Relaxed structures: TiVC2

Films of TiVC2 with (110) faces were cut to different thicknesses. Each has the bulk's composition, and bare surfaces. Indices refer to the conventional cell of the ordered crystal (P4/mmm). On the cubic axes of the simpler crystal in which Ti and V aren't told apart, (110) is of the type {100}. The in-plane lattice was held at the bulk's, and all atoms relaxed.

The (110) surface of TiVC2 (P4/mmm), 6.3 Å film, relaxed in PBEsol:
12
Lattice="4.1947 0 0 0 4.205 0 0 0 17.2077" pbc="T T F"
C 0 0 6.484
C 2.097 2.103 6.46
Ti 2.097 0 6.554
V 0 2.103 6.662
V 0 0 8.604
C 2.097 0 8.604
C 0 2.103 8.604
Ti 2.097 2.103 8.604
V 0 2.103 10.546
C 0 0 10.723
Ti 2.097 0 10.654
C 2.097 2.103 10.747

The (110) surface of TiVC2 (P4/mmm), 10.5 Å film, relaxed in PBEsol:
20
Lattice="4.1947 0 0 0 4.205 0 0 0 21.4154" pbc="T T F"
C 0 0 6.489
C 2.097 2.103 6.466
Ti 2.097 0 6.556
V 0 2.103 6.668
V 0 0 8.646
C 2.097 0 8.588
C 0 2.103 8.59
Ti 2.097 2.103 8.642
C 0 0 10.708
Ti 2.097 0 10.708
V 0 2.103 10.708
C 2.097 2.103 10.708
V 0 0 12.77
C 2.097 0 12.828
C 0 2.103 12.825
Ti 2.097 2.103 12.774
V 0 2.103 14.747
C 0 0 14.926
Ti 2.097 0 14.86
C 2.097 2.103 14.95
